Relaxed structures: Nb2Se3Te

Biaxial strain was applied to Nb2Se3Te in the (0001) plane. Positive strain is tensile. The atoms and the rest of the lattice relaxed, so that the only stress is the imposed one.

Nb2Se3Te (P3m1), -2% biaxial strain in the (0001) plane, relaxed in PBE+D3(BJ) (VASP):
{"group": "P3m1", "cell": {"a": 3.403, "c": 12.583}, "sites": [["Nb", "1b", "1/3", "2/3", 0.2439], ["Nb", "1b", "1/3", "2/3", 0.7645], ["Se", "1a", 0, 0, 0.8961], ["Se", "1c", "2/3", "1/3", 0.1098], ["Se", "1c", "2/3", "1/3", 0.3773], ["Te", "1a", 0, 0, 0.6084]]}

Nb2Se3Te (P3m1), -1% biaxial strain in the (0001) plane, relaxed in PBE+D3(BJ) (VASP):
{"group": "P3m1", "cell": {"a": 3.437, "c": 12.522}, "sites": [["Nb", "1b", "1/3", "2/3", 0.2442], ["Nb", "1b", "1/3", "2/3", 0.7644], ["Se", "1a", 0, 0, 0.8955], ["Se", "1c", "2/3", "1/3", 0.1103], ["Se", "1c", "2/3", "1/3", 0.3772], ["Te", "1a", 0, 0, 0.6086]]}

Nb2Se3Te (P3m1), +1% biaxial strain in the (0001) plane, relaxed in PBE+D3(BJ) (VASP):
{"group": "P3m1", "cell": {"a": 3.507, "c": 12.403}, "sites": [["Nb", "1b", "1/3", "2/3", 0.2446], ["Nb", "1b", "1/3", "2/3", 0.7642], ["Se", "1a", 0, 0, 0.8941], ["Se", "1c", "2/3", "1/3", 0.1113], ["Se", "1c", "2/3", "1/3", 0.3768], ["Te", "1a", 0, 0, 0.609]]}

Nb2Se3Te (P3m1), +2% biaxial strain in the (0001) plane, relaxed in PBE+D3(BJ) (VASP):
{"group": "P3m1", "cell": {"a": 3.541, "c": 12.332}, "sites": [["Nb", "1b", "1/3", "2/3", 0.2448], ["Nb", "1b", "1/3", "2/3", 0.7639], ["Se", "1a", 0, 0, 0.8935], ["Se", "1c", "2/3", "1/3", 0.112], ["Se", "1c", "2/3", "1/3", 0.3768], ["Te", "1a", 0, 0, 0.6091]]}

Nb2Se3Te (P3m1), +2% biaxial strain in the (0001) plane, other dimensions held, relaxed in PBE+D3(BJ) (VASP):
{"group": "P3m1", "cell": {"a": 3.541, "c": 12.464}, "sites": [["Nb", "1b", "1/3", "2/3", 0.2445], ["Nb", "1b", "1/3", "2/3", 0.7643], ["Se", "1a", 0, 0, 0.8926], ["Se", "1c", "2/3", "1/3", 0.1127], ["Se", "1c", "2/3", "1/3", 0.3754], ["Te", "1a", 0, 0, 0.6106]]}
